Relaxed structures: AlBNP

Biaxial strain was applied to AlBNP in the (0001) plane. Positive strain is tensile. Indices refer to the conventional cell of the ordered crystal (P-6m2). The atoms and the rest of the lattice relaxed, so that the only stress is the imposed one.

AlBNP (P-6m2), -2% biaxial strain in the (0001) plane, relaxed in PBE+D3(BJ) (Quantum ESPRESSO):
{"group": "P-6m2", "cell": {"a": 3.094, "c": 6.499}, "sites": [["Al", "1a", 0, 0, 0], ["B", "1b", 0, 0, 0.5], ["N", "1e", "2/3", "1/3", 0], ["P", "1d", "1/3", "2/3", 0.5]]}

AlBNP (P-6m2), -2% biaxial strain in the (0001) plane, relaxed in PBE+D3 (VASP):
{"group": "P-6m2", "cell": {"a": 3.099, "c": 6.869}, "sites": [["Al", "1a", 0, 0, 0], ["B", "1b", 0, 0, 0.5], ["N", "1e", "2/3", "1/3", 0], ["P", "1d", "1/3", "2/3", 0.5]]}

AlBNP (P-6m2), -1% biaxial strain in the (0001) plane, relaxed in PBE+D3(BJ) (Quantum ESPRESSO):
{"group": "P-6m2", "cell": {"a": 3.126, "c": 6.505}, "sites": [["Al", "1a", 0, 0, 0], ["B", "1b", 0, 0, 0.5], ["N", "1e", "2/3", "1/3", 0], ["P", "1d", "1/3", "2/3", 0.5]]}

AlBNP (P-6m2), -1% biaxial strain in the (0001) plane, relaxed in PBE+D3 (VASP):
{"group": "P-6m2", "cell": {"a": 3.13, "c": 6.872}, "sites": [["Al", "1a", 0, 0, 0], ["B", "1b", 0, 0, 0.5], ["N", "1e", "2/3", "1/3", 0], ["P", "1d", "1/3", "2/3", 0.5]]}

AlBNP (P-6m2), +1% biaxial strain in the (0001) plane, relaxed in PBE+D3(BJ) (Quantum ESPRESSO):
{"group": "P-6m2", "cell": {"a": 3.189, "c": 6.505}, "sites": [["Al", "1a", 0, 0, 0], ["B", "1b", 0, 0, 0.5], ["N", "1e", "2/3", "1/3", 0], ["P", "1d", "1/3", "2/3", 0.5]]}

AlBNP (P-6m2), +1% biaxial strain in the (0001) plane, relaxed in PBE+D3 (VASP):
{"group": "P-6m2", "cell": {"a": 3.193, "c": 6.87}, "sites": [["Al", "1a", 0, 0, 0], ["B", "1b", 0, 0, 0.5], ["N", "1e", "2/3", "1/3", 0], ["P", "1d", "1/3", "2/3", 0.5]]}

AlBNP (P-6m2), +2% biaxial strain in the (0001) plane, relaxed in PBE+D3(BJ) (Quantum ESPRESSO):
{"group": "P-6m2", "cell": {"a": 3.22, "c": 6.501}, "sites": [["Al", "1a", 0, 0, 0], ["B", "1b", 0, 0, 0.5], ["N", "1e", "2/3", "1/3", 0], ["P", "1d", "1/3", "2/3", 0.5]]}

AlBNP (P-6m2), +2% biaxial strain in the (0001) plane, relaxed in PBE+D3 (VASP):
{"group": "P-6m2", "cell": {"a": 3.225, "c": 6.865}, "sites": [["Al", "1a", 0, 0, 0], ["B", "1b", 0, 0, 0.5], ["N", "1e", "2/3", "1/3", 0], ["P", "1d", "1/3", "2/3", 0.5]]}

AlBNP (P-6m2), +2% biaxial strain in the (0001) plane, other dimensions held, relaxed in PBE+D3(BJ) (Quantum ESPRESSO):
{"group": "P-6m2", "cell": {"a": 3.22, "c": 6.506}, "sites": [["Al", "1a", 0, 0, 0], ["B", "1b", 0, 0, 0.5], ["N", "1e", "2/3", "1/3", 0], ["P", "1d", "1/3", "2/3", 0.5]]}

AlBNP (P-6m2), +2% biaxial strain in the (0001) plane, other dimensions held, relaxed in PBE+D3 (VASP):
{"group": "P-6m2", "cell": {"a": 3.225, "c": 6.872}, "sites": [["Al", "1a", 0, 0, 0], ["B", "1b", 0, 0, 0.5], ["N", "1e", "2/3", "1/3", 0], ["P", "1d", "1/3", "2/3", 0.5]]}
